Computed properties of In4S2Se3Te (Pm)

The starting structure is that of In2Se3 (C2/m), with 1/3 of the Se replaced by S and 1/6 of the Se replaced by Te in one ordered arrangement.

How was it computed?
We optimised the atoms and lattice with plane-wave HSE06+D3 in VASP, keeping the symmetry. For comparison we relaxed it with r2SCAN+D3(BJ) (our DFT code).

Computing times, on virtual CPUs of a shared AMD EPYC server
Method | k-points | One run
HSE06+D3 (VASP) | 2×3×2 | not given
r2SCAN+D3(BJ) (our DFT code) | 3×6×3 | 82 s on 1 CPU
r2SCAN+D4 (our DFT code) | 3×6×3 | 59 s on 1 CPU
One run is the wall time to compute the 10-atom cell from scratch, at fixed geometry with those k-points, plus any analysis of its bands, orbitals and charges, which differs between methods. Semilocal runs correct the energies, forces and stresses of HSE06+D3 (VASP) for a coarse k-mesh, and a single run's time leaves them out.

Spin-orbit coupling is left out of the properties listed below, though the crystal holds Te. The formation energy's elemental references include the S8 molecule. HSE06+D3 (VASP): In tests on layered crystals, this functional mostly had a layer's own lattice within 1%, but put the layers 2 to 3% too far apart. The HSE06+D3 k-mesh is coarse, which can put its gap about 0.1 eV off.

Where are the atoms?
data_In4S2Se3Te
_symmetry_space_group_name_H-M 'Pm'
_symmetry_Int_Tables_number 6
_cell_length_a 6.973
_cell_length_b 3.939
_cell_length_c 9.861
_cell_angle_alpha 90
_cell_angle_beta 93.03
_cell_angle_gamma 90
loop_
_atom_site_label
_atom_site_fract_x
_atom_site_fract_y
_atom_site_fract_z
S1 0.4237 0.5 0.0265
S2 0.1727 0.5 0.3189
Se1 0.3507 0 0.6782
Se2 0.6623 0 0.3393
Se3 0.889 0.5 0.6486
In1 0.3333 0 0.1931
In2 0.7053 0 0.7566
In3 0.8392 0.5 0.2167
In4 0.2022 0.5 0.8216
Te1 0.9217 0 0.0005

What is known of its stability?
At 0 K, rVV10 in our DFT code finds a vibration that is very soft or unstable.

What does the calculation predict?
Band gap (eV): HSE06+D3 gives 0.72, r2SCAN+D3(BJ) gives 0.27
Formation energy (eV/atom): r2SCAN+D3(BJ) gives −0.645
Volume per atom (Å³): HSE06+D3 gives 27.05, r2SCAN+D3(BJ) gives 26.60

In HSE06+D3 the valence edge is mainly Te p. rVV10 in our DFT code disagrees on the formation energy, giving −0.458 eV/atom. Local-orbital LDA in the program PySCF disagrees on the band gap, giving 0.00 eV.